Relaxed structures: Ca4Zn2Al

Films of Ca4Zn2Al were cut with (0001) or (10-11) faces. Each has the bulk's composition, and bare surfaces. Indices refer to the conventional cell of the ordered crystal (R-3m). The in-plane lattice was held at the bulk's, and all atoms relaxed.

Ca4Zn2Al (R-3m), relaxed in LDA (SIESTA):
{"group": "R-3m", "cell": {"a": 5.015, "c": 24.293}, "sites": [["Al", "3a", 0, 0, 0], ["Ca", "6c", 0, 0, 0.128], ["Ca", "6c", 0, 0, 0.3818], ["Zn", "6c", 0, 0, 0.2572]]}

The (0001) surface of Ca4Zn2Al (R-3m), 8.4 Å film, relaxed in r2SCAN (VASP):
7
Lattice="5.1715 0 0 -2.5858 4.4787 0 0 0 19.3557" pbc="T T F"
Ca 2.586 1.493 6.451
Zn 0 0 7.626
Ca 0 2.986 8.579
Al 2.586 1.493 9.678
Ca 0 0 10.776
Zn 0 2.986 11.73
Ca 2.586 1.493 12.904

The (0001) surface of Ca4Zn2Al (R-3m), 8.4 Å film, relaxed in PBEsol (VASP):
7
Lattice="5.1139 0 0 -2.557 4.4288 0 0 0 19.3557" pbc="T T F"
Ca 2.557 1.476 6.486
Zn 0 0 7.697
Ca 0 2.953 8.573
Al 2.557 1.476 9.678
Ca 0 0 10.783
Zn 0 2.953 11.659
Ca 2.557 1.476 12.869

The (0001) surface of Ca4Zn2Al (R-3m), 8.4 Å film, relaxed in LDA (SIESTA):
7
Lattice="5.0156 0 0 -2.5078 4.3436 0 0 0 19.3557" pbc="T T F"
Ca 2.508 1.448 6.556
Zn 0 0 7.762
Ca 0 2.896 8.57
Al 2.508 1.448 9.678
Ca 0 0 10.786
Zn 0 2.896 11.594
Ca 2.508 1.448 12.8

The (10-11) surface of Ca4Zn2Al (R-3m), 8.7 Å film, relaxed in r2SCAN (VASP):
14
Lattice="8.9701 0.0044 0 -1.4932 4.9513 0 0 0 20.669" pbc="T T F"
Ca 1.068 3.023 6.558
Ca 6.408 4.633 6.774
Zn 1.499 0.452 8.137
Ca 4.442 1.34 8.522
Al 7.584 2.287 8.712
Zn 4.892 4.176 9.185
Ca 1.579 3.177 10.015
Ca 7.395 4.931 10.654
Zn 4.082 3.932 11.484
Al 2.883 0.87 11.957
Ca 6.025 1.817 12.147
Zn -0.001 2.7 12.532
Ca 2.566 3.475 13.895
Ca 0.429 0.129 14.111

The (10-11) surface of Ca4Zn2Al (R-3m), 8.7 Å film, relaxed in PBEsol (VASP):
14
Lattice="8.8564 0.0001 0 -1.4765 4.8961 0 0 0 20.669" pbc="T T F"
Ca 1.035 2.983 6.587
Ca 6.303 4.571 6.784
Zn 1.44 0.434 8.185
Ca 4.372 1.318 8.539
Al 7.475 2.254 8.76
Zn 4.858 4.136 9.198
Ca 1.555 3.14 9.981
Ca 7.301 4.873 10.688
Zn 3.999 3.877 11.471
Al 2.858 0.862 11.909
Ca 5.961 1.798 12.13
Zn 0.036 2.682 12.484
Ca 2.554 3.441 13.885
Ca 0.442 0.133 14.082

The (10-11) surface of Ca4Zn2Al (R-3m), 8.7 Å film, relaxed in LDA (SIESTA):
14
Lattice="8.5977 -0.0265 0 -1.4482 4.802 0 0 0 20.669" pbc="T T F"
Ca 1.063 2.94 6.658
Ca 6.047 4.443 6.799
Zn 1.346 0.406 8.22
Ca 4.213 1.271 8.648
Al 7.26 2.189 8.745
Zn 4.71 4.04 9.213
Ca 1.495 3.07 9.96
Ca 7.078 4.754 10.709
Zn 3.864 3.785 11.456
Al 2.762 0.833 11.924
Ca 5.809 1.752 12.021
Zn 0.078 2.643 12.449
Ca 2.527 3.381 13.87
Ca 0.361 0.109 14.011
